Relaxed structures: TiVCrMn

In TiVCrMn, one Mn atom in 8 was replaced by Fe or W. All runs used one cell of 32 atoms, in which the atoms and the lattice relaxed.

TiVCrMn (P4mm), relaxed in PBEsol:
{"group": "P4mm", "cell": {"a": 2.898, "c": 5.874}, "sites": [["Cr", "1b", 0.5, 0.5, 0.2649], ["Mn", "1b", 0.5, 0.5, 0.7422], ["Ti", "1a", 0, 0, 0.9999], ["V", "1a", 0, 0, 0.5072]]}

TiVCrMn (P4mm), relaxed in r2SCAN+rVV10:
{"group": "P4mm", "cell": {"a": 2.909, "c": 5.91}, "sites": [["Cr", "1b", 0.5, 0.5, 0.2656], ["Mn", "1b", 0.5, 0.5, 0.7412], ["Ti", "1a", 0, 0, 0.9992], ["V", "1a", 0, 0, 0.5082]]}

TiVCrMn (P4mm), relaxed in HSE06:
{"group": "P4mm", "cell": {"a": 2.902, "c": 5.892}, "sites": [["Cr", "1b", 0.5, 0.5, 0.2664], ["Mn", "1b", 0.5, 0.5, 0.7403], ["Ti", "1a", 0, 0, 0.9985], ["V", "1a", 0, 0, 0.5091]]}

Fe substituting for Mn in TiVCrMn (P4mm), 1 in 8, relaxed in r2SCAN:
{"group": "I4mm", "cell": {"a": 8.251, "c": 11.83}, "sites": [["Cr", "2a", 0, 0, 0.3666], ["Cr", "2a", 0, 0, 0.867], ["Cr", "4b", 0, 0.5, 0.3675], ["Cr", "8c", 0.25, 0.25, 0.8673], ["Fe", "2a", 0, 0, 0.1277], ["Mn", "2a", 0, 0, 0.6295], ["Mn", "4b", 0, 0.5, 0.1294], ["Mn", "8c", 0.2496, 0.2496, 0.1295], ["Ti", "8d", 0, 0.2498, 0.0004], ["Ti", "8d", 0, 0.25, 0.5001], ["V", "8d", 0, 0.25, 0.7459], ["V", "8d", 0, 0.2506, 0.2463]]}

Fe substituting for Mn in TiVCrMn (P4mm), 1 in 8, relaxed in PBEsol:
{"group": "I4mm", "cell": {"a": 8.196, "c": 11.734}, "sites": [["Cr", "2a", 0, 0, 0.3671], ["Cr", "2a", 0, 0, 0.8674], ["Cr", "4b", 0, 0.5, 0.368], ["Cr", "8c", 0.25, 0.25, 0.3677], ["Fe", "2a", 0, 0, 0.1274], ["Mn", "2a", 0, 0, 0.6289], ["Mn", "4b", 0, 0.5, 0.1288], ["Mn", "8c", 0.2497, 0.2497, 0.1289], ["Ti", "8d", 0, 0.2498, 0.0001], ["Ti", "8d", 0, 0.2501, 0.4998], ["V", "8d", 0, 0.2501, 0.7465], ["V", "8d", 0, 0.2505, 0.2467]]}

Fe substituting for Mn in TiVCrMn (P4mm), 1 in 8, relaxed in r2SCAN+rVV10:
{"group": "I4mm", "cell": {"a": 8.23, "c": 11.8}, "sites": [["Cr", "2a", 0, 0, 0.3666], ["Cr", "2a", 0, 0, 0.8671], ["Cr", "4b", 0, 0.5, 0.3676], ["Cr", "8c", 0.25, 0.25, 0.8674], ["Fe", "2a", 0, 0, 0.1277], ["Mn", "2a", 0, 0, 0.6294], ["Mn", "4b", 0, 0.5, 0.1294], ["Mn", "8c", 0.2496, 0.2496, 0.1294], ["Ti", "8d", 0, 0.2498, 0.0004], ["Ti", "8d", 0, 0.25, 0.5001], ["V", "8d", 0, 0.25, 0.7459], ["V", "8d", 0, 0.2506, 0.2463]]}

Fe substituting for Mn in TiVCrMn (P4mm), 1 in 8, relaxed in HSE06:
{"group": "I4mm", "cell": {"a": 8.211, "c": 11.764}, "sites": [["Cr", "2a", 0, 0, 0.3661], ["Cr", "2a", 0, 0, 0.8668], ["Cr", "4b", 0, 0.5, 0.3672], ["Cr", "8c", 0.25, 0.25, 0.3669], ["Fe", "2a", 0, 0, 0.1277], ["Mn", "2a", 0, 0, 0.6299], ["Mn", "4b", 0, 0.5, 0.1298], ["Mn", "8c", 0.2495, 0.2495, 0.1301], ["Ti", "8d", 0, 0.2495, 0.0009], ["Ti", "8d", 0, 0.2503, 0.5001], ["V", "8d", 0, 0.2494, 0.7453], ["V", "8d", 0, 0.2515, 0.2463]]}

W substituting for Mn in TiVCrMn (P4mm), 1 in 8, relaxed in r2SCAN:
{"group": "I4mm", "cell": {"a": 8.299, "c": 11.898}, "sites": [["Cr", "2a", 0, 0, 0.3674], ["Cr", "2a", 0, 0, 0.8686], ["Cr", "4b", 0, 0.5, 0.366], ["Cr", "8c", 0.2495, 0.2495, 0.3668], ["Mn", "2a", 0, 0, 0.6293], ["Mn", "4b", 0, 0.5, 0.1292], ["Mn", "8c", 0.249, 0.249, 0.6294], ["Ti", "8d", 0, 0.2487, 0.5016], ["Ti", "8d", 0, 0.2561, 0.997], ["V", "8d", 0, 0.2481, 0.7454], ["V", "8d", 0, 0.2575, 0.2487], ["W", "2a", 0, 0, 0.131]]}

W substituting for Mn in TiVCrMn (P4mm), 1 in 8, relaxed in PBEsol:
{"group": "I4mm", "cell": {"a": 8.243, "c": 11.799}, "sites": [["Cr", "2a", 0, 0, 0.3686], ["Cr", "2a", 0, 0, 0.8684], ["Cr", "4b", 0, 0.5, 0.3667], ["Cr", "8c", 0.2498, 0.2498, 0.3672], ["Mn", "2a", 0, 0, 0.6289], ["Mn", "4b", 0, 0.5, 0.1289], ["Mn", "8c", 0.2488, 0.2488, 0.629], ["Ti", "8d", 0, 0.2487, 0.501], ["Ti", "8d", 0, 0.2558, 0.9968], ["V", "8d", 0, 0.2483, 0.746], ["V", "8d", 0, 0.2565, 0.2491], ["W", "2a", 0, 0, 0.1293]]}

W substituting for Mn in TiVCrMn (P4mm), 1 in 8, relaxed in r2SCAN+rVV10:
{"group": "I4mm", "cell": {"a": 8.277, "c": 11.867}, "sites": [["Cr", "2a", 0, 0, 0.3674], ["Cr", "2a", 0, 0, 0.8687], ["Cr", "4b", 0, 0.5, 0.3661], ["Cr", "8c", 0.2496, 0.2496, 0.3669], ["Mn", "2a", 0, 0, 0.6292], ["Mn", "4b", 0, 0.5, 0.1292], ["Mn", "8c", 0.249, 0.249, 0.6294], ["Ti", "8d", 0, 0.2487, 0.5015], ["Ti", "8d", 0, 0.2561, 0.997], ["V", "8d", 0, 0.2481, 0.7455], ["V", "8d", 0, 0.2574, 0.2488], ["W", "2a", 0, 0, 0.1308]]}

W substituting for Mn in TiVCrMn (P4mm), 1 in 8, relaxed in HSE06 (doubtful: this method may have relaxed the cell to another structure than the given one):
{"group": "I4mm", "cell": {"a": 8.284, "c": 11.811}, "sites": [["Cr", "2a", 0, 0, 0.3625], ["Cr", "2a", 0, 0, 0.8682], ["Cr", "4b", 0, 0.5, 0.364], ["Cr", "8c", 0.2466, 0.2466, 0.3664], ["Mn", "2a", 0, 0, 0.6273], ["Mn", "4b", 0, 0.5, 0.1277], ["Mn", "8c", 0.2486, 0.2486, 0.6291], ["Ti", "8d", 0, 0.2504, 0.5028], ["Ti", "8d", 0, 0.2544, 0.9967], ["V", "8d", 0, 0.2449, 0.7449], ["V", "8d", 0, 0.2676, 0.249], ["W", "2a", 0, 0, 0.1458]]}
